KFeSe2O8 (P321)

The starting structure is that of RbFeS2O8 (P321), with Rb replaced by K, and S replaced by Se.

VASP relaxed the atoms and the lattice in PBE+U, with PBE PAW potentials (O, K_sv, Fe_pv, Se), a 520 eV cutoff, Gaussian smearing of 0.05 eV, U = 5.3 eV on Fe d and 5×5×3 k-points along the computed cell's own vectors. r2SCAN was run once at that geometry, with no U, from the same starting spins. The spins are collinear and spin–orbit coupling is left out, so no moment has an orbital part. An atom's moment is the part within a sphere round it, so the atoms' moments needn't add up to the cell's. In a test, such moments on V to Ni lay typically 0.2 to 0.4 μB from measured ordered moments. In a test, a search of spin orders like the one below ended with antiparallel spins for three in four known antiferromagnets, and with parallel ones for seven in eight ferromagnets.

Computing times, on virtual CPUs of a shared server
Method | k-points | Work | Runs | Total CPU time
PBE+U (VASP) | 5×5×3 | 1 cell of 12 atoms, relaxed | 9 | 2 h
r2SCAN (VASP) | 5×5×3 | 1 cell of 12 atoms, fixed geometry | 1 | 10 min
A total includes any relaxation, mostly from another method's geometry, and further runs for band edges, spin states, other properties or references, whose cells and meshes can differ.

A machine-learned potential finds that the relaxed structure, once disturbed, distorts and gains about 39 meV per atom or more. The PBE+U formation energy is against the pure elements, each relaxed by the same method but with no U on Fe. It includes the fitted corrections of Wang et al. (2021) that the Materials Project uses: −0.687 eV for each O and −2.256 eV for each Fe. In a test on known compounds, such values lay typically 0.05 eV per atom from measured enthalpies, and over 0.18 in one case of ten. It doesn't show whether the crystal is stable against other compounds.

The crystal is trigonal, P321 (No. 150), with a = 5.310 Å, c = 8.164 Å. These and the sites are of the conventional cell, and the computed one has 12 atoms.

Element | Site | Position | Spin moment in PBE+U (μB) | Spin moment in r2SCAN (μB)
O | 6g | 0.0972, 0.3289, 0.1590 | 0.07 | 0.09
O | 2d | 1/3, 2/3, 0.4254 | 0.04 | 0.06
K | 1b | 0, 0, 1/2 | 0.00 | 0.00
Fe | 1a | 0, 0, 0 | 4.34 | 4.17
Se | 2d | 1/3, 2/3, 0.2245 | 0.02 | 0.02

Property | Method and value
Net spin moment of the 12-atom cell | PBE+U gives 5.00 μB, r2SCAN gives 5.00 μB
Formation energy | PBE+U gives −1.423 eV/atom
Volume | PBE+U gives 16.61 Å³ per atom

In PBE+U the state given has parallel spins, and a gap at the computed k-points. Its spins started with sizes of 5 μB on Fe. The crystal was first relaxed from a start with parallel spins, and two other patterns of signs were then tried at that geometry. The first state is the one given. The nearest other had antiparallel spins that cancel, and lay within 1 meV per atom of Fe of it, above or below. So small a difference leaves the true order open. The relaxation kept the symmetry of the atoms and their starting spins. Any distortions of under 0.02 Å were then averaged out.